Relaxed structures: BNH5Br

In BNH5Br, every N atom was replaced by P or As. Each began in the structure of BNH5Br, and the atoms and the lattice relaxed within its symmetry.

BNH5Br (Cmc21), relaxed in r2SCAN+rVV10 (VASP):
{"group": "Cmc2_1", "cell": {"a": 6.758, "b": 6.052, "c": 8.273}, "sites": [["B", "4a", 0, 0.1496, 0.9243], ["Br", "4a", 0, 0.3721, 0.1184], ["H", "4a", 0, 0.2034, 0.4092], ["H", "8b", 0.1228, 0.1183, 0.5695], ["H", "8b", 0.1507, 0.1809, 0.8511], ["N", "4a", 0, 0.088, 0.5001]]}

BPH5Br (Cmc21), relaxed in HSE06+D3 (VASP):
{"group": "Cmc2_1", "cell": {"a": 7.734, "b": 6.555, "c": 9.211}, "sites": [["B", "4a", 0, 0.2214, 0.926], ["Br", "4a", 0, 0.3949, 0.1106], ["H", "4a", 0, 0.2042, 0.3845], ["H", "8b", 0.1311, 0.2484, 0.8586], ["H", "8b", 0.143, 0.1079, 0.5803], ["P", "4a", 0, 0.0563, 0.4945]]}

BPH5Br (Cmc21), relaxed in rev-vdW-DF2 (VASP):
{"group": "Cmc2_1", "cell": {"a": 7.593, "b": 6.492, "c": 9.009}, "sites": [["B", "4a", 0, 0.2253, 0.9229], ["Br", "4a", 0, 0.403, 0.1143], ["H", "4a", 0, 0.2083, 0.3831], ["H", "8b", 0.1348, 0.2545, 0.8544], ["H", "8b", 0.1473, 0.1056, 0.5845], ["P", "4a", 0, 0.0553, 0.4953]]}

BPH5Br (Cmc21), relaxed in r2SCAN+D3(BJ) (VASP):
{"group": "Cmc2_1", "cell": {"a": 7.602, "b": 6.452, "c": 9.019}, "sites": [["B", "4a", 0, 0.2243, 0.9236], ["Br", "4a", 0, 0.4028, 0.1133], ["H", "4a", 0, 0.2085, 0.3838], ["H", "8b", 0.1335, 0.2536, 0.8554], ["H", "8b", 0.1455, 0.1073, 0.5833], ["P", "4a", 0, 0.0569, 0.4952]]}

BPH5Br (Cmc21), relaxed in r2SCAN+rVV10 (VASP):
{"group": "Cmc2_1", "cell": {"a": 7.608, "b": 6.435, "c": 9.053}, "sites": [["B", "4a", 0, 0.2235, 0.9235], ["Br", "4a", 0, 0.4019, 0.1131], ["H", "4a", 0, 0.2114, 0.3843], ["H", "8b", 0.1336, 0.2531, 0.8556], ["H", "8b", 0.1455, 0.109, 0.5831], ["P", "4a", 0, 0.0588, 0.4951]]}

BAsH5Br (Cmc21), relaxed in HSE06+D3 (VASP):
{"group": "Cmc2_1", "cell": {"a": 7.875, "b": 6.767, "c": 9.267}, "sites": [["As", "4a", 0, 0.0507, 0.493], ["B", "4a", 0, 0.2377, 0.9259], ["Br", "4a", 0, 0.4006, 0.1108], ["H", "4a", 0, 0.2037, 0.3763], ["H", "8b", 0.1292, 0.2629, 0.8598], ["H", "8b", 0.1491, 0.1077, 0.5838]]}

BAsH5Br (Cmc21), relaxed in rev-vdW-DF2 (VASP):
{"group": "Cmc2_1", "cell": {"a": 7.733, "b": 6.734, "c": 9.047}, "sites": [["As", "4a", 0, 0.0494, 0.4939], ["B", "4a", 0, 0.2425, 0.9225], ["Br", "4a", 0, 0.4084, 0.1141], ["H", "4a", 0, 0.2082, 0.3745], ["H", "8b", 0.133, 0.2682, 0.8553], ["H", "8b", 0.1541, 0.1057, 0.5889]]}

BAsH5Br (Cmc21), relaxed in r2SCAN+D3(BJ) (VASP):
{"group": "Cmc2_1", "cell": {"a": 7.732, "b": 6.701, "c": 9.019}, "sites": [["As", "4a", 0, 0.0501, 0.4942], ["B", "4a", 0, 0.2407, 0.9232], ["Br", "4a", 0, 0.4088, 0.1131], ["H", "4a", 0, 0.2063, 0.3754], ["H", "8b", 0.1318, 0.2665, 0.8558], ["H", "8b", 0.152, 0.1063, 0.5879]]}

BAsH5Br (Cmc21), relaxed in r2SCAN+rVV10 (VASP):
{"group": "Cmc2_1", "cell": {"a": 7.738, "b": 6.698, "c": 9.023}, "sites": [["As", "4a", 0, 0.0496, 0.4942], ["B", "4a", 0, 0.2416, 0.9228], ["Br", "4a", 0, 0.4096, 0.1132], ["H", "4a", 0, 0.2066, 0.3757], ["H", "8b", 0.132, 0.2676, 0.8555], ["H", "8b", 0.1521, 0.1054, 0.5882]]}
